Relaxed structures: CoAl3

Films of CoAl3 with (111) faces were cut to different thicknesses. Each has the bulk's composition, and bare surfaces. The in-plane lattice was held at the bulk's, and all atoms relaxed.

The (111) surface of CoAl3 (Pm-3m), 6.5 Å film, relaxed in PBEsol (GPAW):
12
Lattice="5.3284 0 0 -2.6642 4.6145 0 0 0 17.345" pbc="T T F"
Al 0 1.56 6.39
Al -1.314 3.835 6.39
Al 1.314 3.835 6.39
Co 2.664 1.538 6.687
Al 1.332 0.769 8.672
Al 3.996 0.769 8.672
Co 0 3.076 8.672
Al 2.664 3.076 8.672
Co 0 0 10.658
Al -1.314 2.318 10.955
Al 1.314 2.318 10.955
Al 0 4.593 10.955

The (111) surface of CoAl3 (Pm-3m), 8.7 Å film, relaxed in PBEsol (GPAW):
16
Lattice="5.3284 0 0 -2.6642 4.6145 0 0 0 19.5174" pbc="T T F"
Al 0 1.564 6.386
Al -1.31 3.833 6.386
Al 1.31 3.833 6.386
Co 2.664 1.538 6.678
Al 1.33 0.768 8.648
Al 3.999 0.768 8.648
Al 2.664 3.079 8.648
Co 0 3.076 8.744
Co 0 0 10.773
Al -1.33 2.309 10.87
Al 1.33 2.309 10.87
Al 0 4.612 10.87
Co 2.664 1.538 12.839
Al 0 1.512 13.132
Al -1.354 3.858 13.132
Al 1.354 3.858 13.132

The (111) surface of CoAl3 (Pm-3m), 10.9 Å film, relaxed in PBEsol (GPAW):
20
Lattice="5.3284 0 0 -2.6642 4.6145 0 0 0 21.6899" pbc="T T F"
Al 0 1.565 6.381
Al -1.309 3.832 6.381
Al 1.309 3.832 6.381
Co 2.664 1.538 6.672
Al 1.327 0.766 8.637
Al 4.001 0.766 8.637
Al 2.664 3.082 8.637
Co 0 3.076 8.775
Co 0 0 10.845
Al 2.664 0 10.845
Al -1.332 2.307 10.845
Al 1.332 2.307 10.845
Co 2.664 1.538 12.915
Al 0 1.532 13.053
Al -1.337 3.848 13.053
Al 1.337 3.848 13.053
Co 0 3.076 15.018
Al 1.355 0.783 15.309
Al 3.973 0.783 15.309
Al 2.664 3.05 15.309

The (111) surface of CoAl3 (Pm-3m), 13.0 Å film, relaxed in PBEsol (GPAW):
24
Lattice="5.3284 0 0 -2.6642 4.6145 0 0 0 23.8624" pbc="T T F"
Al 0 1.565 6.376
Al -1.309 3.832 6.376
Al 1.309 3.832 6.376
Co 2.664 1.538 6.673
Al 1.325 0.765 8.633
Al 4.003 0.765 8.633
Al 2.664 3.084 8.633
Co 0 3.076 8.771
Al 2.664 0.003 10.836
Al 1.335 2.306 10.836
Al 3.994 2.306 10.836
Co 0 0 10.881
Al 0 1.535 13.026
Co 2.664 1.538 12.982
Al -1.335 3.847 13.026
Al 1.335 3.847 13.026
Co 0 3.076 15.091
Al 1.339 0.773 15.229
Al 3.989 0.773 15.229
Al 2.664 3.068 15.229
Co 0 0 17.19
Al -1.309 2.321 17.486
Al 1.309 2.321 17.486
Al 0 4.588 17.486
